Relaxed structures: SrO

Films of SrO with (001) faces were cut to different thicknesses. Each has the bulk's composition, and bare surfaces. The in-plane lattice was held at the bulk's, and all atoms relaxed.

The (001) surface of SrO (Fm-3m), 7.7 Å film, relaxed in PBEsol (VASP):
6
Lattice="3.6303 0 0 0 3.6303 0 0 0 18.134" pbc="T T F"
Sr 1.815 1.815 6.533
O 0 0 6.579
Sr 0 0 9.067
O 1.815 1.815 9.067
O 0 0 11.555
Sr 1.815 1.815 11.601

The (001) surface of SrO (Fm-3m), 10.3 Å film, relaxed in PBEsol (VASP):
8
Lattice="3.6303 0 0 0 3.6303 0 0 0 20.7011" pbc="T T F"
Sr 1.815 1.815 6.531
O 0 0 6.595
O 1.815 1.815 9.028
Sr 0 0 9.066
Sr 1.815 1.815 11.635
O 0 0 11.673
O 1.815 1.815 14.106
Sr 0 0 14.17

The (001) surface of SrO (Fm-3m), 12.8 Å film, relaxed in PBEsol (VASP):
10
Lattice="3.6303 0 0 0 3.6303 0 0 0 23.2681" pbc="T T F"
Sr 1.815 1.815 6.53
O 0 0 6.589
O 1.815 1.815 9.039
Sr 0 0 9.064
O 0 0 11.634
Sr 1.815 1.815 11.634
Sr 0 0 14.204
O 1.815 1.815 14.229
O 0 0 16.679
Sr 1.815 1.815 16.738

The (001) surface of SrO (Fm-3m), 15.4 Å film, relaxed in PBEsol (VASP):
12
Lattice="3.6303 0 0 0 3.6303 0 0 0 25.8351" pbc="T T F"
Sr 1.815 1.815 6.53
O 0 0 6.59
O 1.815 1.815 9.035
Sr 0 0 9.064
O 0 0 11.647
Sr 1.815 1.815 11.632
Sr 0 0 14.203
O 1.815 1.815 14.189
O 0 0 16.8
Sr 1.815 1.815 16.771
O 1.815 1.815 19.245
Sr 0 0 19.305
